Relaxed structures: YRh

In YRh, every Rh atom was replaced by Cu or Zn. Each began in the structure of YRh, and the atoms and the lattice relaxed within its symmetry.

YRh (Pm-3m), relaxed in RPBE (VASP):
{"group": "Pm-3m", "cell": {"a": 3.462}, "sites": [["Rh", "1a", 0, 0, 0], ["Y", "1b", 0.5, 0.5, 0.5]]}

YCu (Pm-3m), relaxed in PBE (SIESTA):
{"group": "Pm-3m", "cell": {"a": 3.467}, "sites": [["Cu", "1a", 0, 0, 0], ["Y", "1b", 0.5, 0.5, 0.5]]}

YZn (Pm-3m), relaxed in PBEsol (Quantum ESPRESSO):
{"group": "Pm-3m", "cell": {"a": 3.517}, "sites": [["Y", "1b", 0.5, 0.5, 0.5], ["Zn", "1a", 0, 0, 0]]}

YZn (Pm-3m), relaxed in RPBE (VASP):
{"group": "Pm-3m", "cell": {"a": 3.622}, "sites": [["Y", "1b", 0.5, 0.5, 0.5], ["Zn", "1a", 0, 0, 0]]}

YZn (Pm-3m), relaxed in PBE (SIESTA):
{"group": "Pm-3m", "cell": {"a": 3.557}, "sites": [["Y", "1b", 0.5, 0.5, 0.5], ["Zn", "1a", 0, 0, 0]]}

YCu (Pm-3m), held on the lattice of YRh, relaxed in PBEsol (Quantum ESPRESSO):
{"group": "Pm-3m", "cell": {"a": 3.382}, "sites": [["Cu", "1a", 0, 0, 0], ["Y", "1b", 0.5, 0.5, 0.5]]}

YCu (Pm-3m), held on the lattice of YRh, relaxed in PBE (SIESTA):
{"group": "Pm-3m", "cell": {"a": 3.437}, "sites": [["Cu", "1a", 0, 0, 0], ["Y", "1b", 0.5, 0.5, 0.5]]}
